Relaxed structures: KCl

One point defect at a time was put into strained KCl: Cl vacancy; K vacancy. The perfect cell has 32 atoms. Its lattice was held, and the atoms relaxed.

KCl (Immm), under -1% of biaxial strain in the (110) plane, relaxed in PBEsol:
{"group": "Immm", "cell": {"a": 4.371, "b": 4.45, "c": 6.181}, "sites": [["Cl", "2c", 0, 0, 0.5], ["K", "2a", 0, 0, 0]]}

A neutral Cl vacancy in KCl (Immm), under -1% of biaxial strain in the (110) plane, 32-atom cell, spin-polarized, relaxed in PBEsol:
{"group": "Fmmm", "cell": {"a": 12.363, "b": 17.483, "c": 17.8}, "sites": [["Cl", "4b", 0, 0, 0.5], ["Cl", "8c", 0, 0.25, 0.25], ["Cl", "8h", 0, 0.2498, 0.5], ["Cl", "8i", 0, 0, 0.2503], ["Cl", "32p", 0.2499, 0.1251, 0.3749], ["K", "8d", 0.25, 0, 0.25], ["K", "8e", 0.25, 0.25, 0], ["K", "8f", 0.25, 0.25, 0.25], ["K", "8g", 0.2493, 0, 0.5], ["K", "16m", 0, 0.1249, 0.3751], ["K", "16m", 0, 0.1261, 0.1261]]}

A neutral K vacancy in KCl (Immm), under -1% of biaxial strain in the (110) plane, 32-atom cell, spin-polarized, relaxed in PBEsol:
{"group": "Fmmm", "cell": {"a": 12.363, "b": 17.483, "c": 17.8}, "sites": [["Cl", "8d", 0.25, 0, 0.25], ["Cl", "8e", 0.25, 0.25, 0], ["Cl", "8f", 0.25, 0.25, 0.25], ["Cl", "8g", 0.2421, 0, 0], ["Cl", "16m", 0, 0.1253, 0.1246], ["Cl", "16m", 0, 0.1293, 0.3694], ["K", "4a", 0, 0, 0], ["K", "8c", 0, 0.25, 0.25], ["K", "8h", 0, 0.2468, 0.5], ["K", "8i", 0, 0, 0.2514], ["K", "32p", 0.2477, 0.1238, 0.3762]]}
